Tetragonal Nb2SiP from first principles

Nb2SiP was modelled from W2SiP (P4mm) by replacing W by Nb.

The geometry is from r2SCAN (our DFT code, 500 eV cutoff) under symmetry constraints. Values from the hybrid HSE06 (our DFT code) follow a separate relaxation.

Computing times, on virtual CPUs of a shared AMD EPYC server
Method | k-points | One run
r2SCAN (our DFT code) | 12×12×7 | 36 s on 1 CPU
r2SCAN-L (VASP) | 12×12×7 | not given
r2SCAN+D3(BJ)-ATM (our DFT code) | 12×12×7 | 19 s on 1 CPU
HSE12s (our DFT code) | 10×10×6 | 55 s on 2 CPUs
HSE06 (our DFT code) | 10×10×6 | 49 s on 2 CPUs
One run is the wall time to compute the 4-atom cell from scratch, at fixed geometry with those k-points, plus any analysis of its bands, orbitals and charges, which differs between methods.

The formation energy's elemental references include orthorhombic P. The plasma energy is the unscreened one, from the bands' slopes on the Fermi surface, which was sampled on a fine grid of its own, and not on the k-mesh. It is not the plasmon's energy, which is shifted by transitions between bands. Among metals that have been measured, Drude fits to optical data mostly come within 10% of such values for simple and noble metals. They are up to about 40% lower for transition metals and their compounds, and lower still for strongly correlated ones. The mean over directions is a root mean square, and can be far from the value in any one direction: here the values in the basal plane and along c differ by a factor of up to 2.2. The resistivity is only the part that phonons cause in a perfect, ordered crystal, by the Boltzmann equation with harmonic phonons and no thermal expansion. In tests, half of 74 compounds measured 1.1 to 2 times r2SCAN's value, or 1.2 to 2.1 times PBEsol's, in part from their defects. A quarter measured more, carbides often several times as much, and a few about a third less than was computed. The mean over directions is the inverse of the mean conductivity, and is near a polycrystal's value. HSE06 tends to make a metal's bands too wide and its moments too large, so a GGA is often nearer to measurement.

data_Nb2SiP
_symmetry_space_group_name_H-M 'P4mm'
_symmetry_Int_Tables_number 99
_cell_length_a 3.416
_cell_length_b 3.416
_cell_length_c 5.416
_cell_angle_alpha 90
_cell_angle_beta 90
_cell_angle_gamma 90
loop_
_atom_site_label
_atom_site_fract_x
_atom_site_fract_y
_atom_site_fract_z
Si1 0 0 0.5094
P1 0.5 0.5 0.8269
Nb1 0 0 0.0026
Nb2 0.5 0.5 0.3286

Formation energy (eV/atom): r2SCAN gives −0.566, HSE06 gives −0.634
Volume per atom (Å³): r2SCAN gives 15.80, HSE06 gives 15.45
Resistivity from phonons at 300 K (mean over directions), in μΩ cm: r2SCAN gives 33.2
Drude plasma energy (mean over directions), in eV: r2SCAN gives 4.43

It has no band gap in r2SCAN, and the states at the Fermi level are mainly Nb d. It has none in HSE12s or HSE06 either.

At 0 K, r2SCAN finds no imaginary vibration in a supercell of 128 atoms.